Relaxed structures: Ba2RuNbO6

The amount of N in Ba2RuNbO6 was varied, by putting it in place of one O atom (next to 2 Nb) in cells of 20 and 10 atoms. In each cell the atoms and the lattice relaxed.

N substituting for O (next to 2 Nb) in Ba2RuNbO6 (P4/mmm), 8.33% N, spin-polarized, relaxed in PBE (VASP):
{"group": "Fmmm", "cell": {"a": 8.163, "b": 8.19, "c": 16.264}, "sites": [["Ba", "16n", 0.2471, 0, 0.3696], ["N", "4a", 0, 0, 0], ["Nb", "8h", 0, 0.2415, 0], ["O", "4b", 0, 0, 0.5], ["O", "8e", 0.25, 0.25, 0], ["O", "8f", 0.25, 0.25, 0.25], ["O", "8i", 0, 0, 0.247], ["O", "16m", 0, 0.2474, 0.377], ["Ru", "8c", 0, 0.25, 0.25]]}

N substituting for O (next to 2 Nb) in Ba2RuNbO6 (P4/mmm), 16.7% N, spin-polarized, relaxed in PBE (VASP):
10
Lattice="0 -2.8806 2.8806 0 2.9296 2.9296 -8.1374 0 0" pbc="T T T"
Ru -0.023 0.004 0.008
Nb -4.092 0.098 0.103
N -4.092 1.414 1.418
O -0.023 -1.433 1.452
O -0.023 1.468 1.472
Ba -6.175 0.053 2.938
Ba -2.01 0.053 2.938
O -6.134 2.92 2.924
O -2.05 2.92 2.924
O -4.092 1.442 4.327
